Tetragonal Fe6Al2C from first principles

The starting structure is that of Fe6Ga2C (P4/mmm), with Ga replaced by Al.

Structure relaxed by PBEsol in the program VASP. Also run on that structure: r2SCAN (our DFT code). Relaxed separately: the machine-learned potential MACE-MPA-0.

Computing times, on virtual CPUs of a shared Intel Xeon (Granite Rapids) server
Method | k-points | One run
PBEsol (VASP) | 9×9×5 | not given
r2SCAN (our DFT code) | 9×9×5 | 2.2 min on 2 CPUs
MACE-MPA-0 | n/a | under 1 s on 1 CPU
One run is the wall time to compute the 9-atom cell from scratch, at fixed geometry with those k-points, plus any analysis of its bands, orbitals and charges, which differs between methods.

The density of states is a broadened average over interpolated bands, and can be 20% or more from the value at the Fermi level itself. The formation energy's elemental references include diamond-cubic C. The spins were started parallel, and another order may lie lower.

The crystal is tetragonal (P4/mmm). Its primitive cell in JSON:
{"lattice_angstrom": [[3.7583, 0.0, 0.0], [0.0, 3.7583, 0.0], [0.0, 0.0, 6.8638]], "species": ["C", "Al", "Al", "Fe", "Fe", "Fe", "Fe", "Fe", "Fe"], "fractional": [[0.5, 0.5, 0.0], [0.0, 0.0, 0.7507], [0.0, 0.0, 0.2493], [0.5, 0.5, 0.7236], [0.5, 0.5, 0.2764], [0.5, 0.0, 0.0], [0.5, 0.0, 0.5], [0.0, 0.5, 0.0], [0.0, 0.5, 0.5]]}

Formation energy (eV/atom): PBEsol gives −0.221, MACE-MPA-0 gives −0.200
Spin moment per atom (μB): PBEsol gives 1.09, r2SCAN gives 1.32
Volume per atom (Å³): PBEsol gives 10.77, MACE-MPA-0 gives 10.99
Bulk modulus (GPa): MACE-MPA-0 gives 200
Density of states at E_F (states/eV per atom): PBEsol gives 0.85, r2SCAN gives 0.62

It has no band gap in PBEsol, and the states at the Fermi level are mainly Fe d.

At 0 K, MACE-MPA-0 finds no imaginary vibration in a supercell of 72 atoms.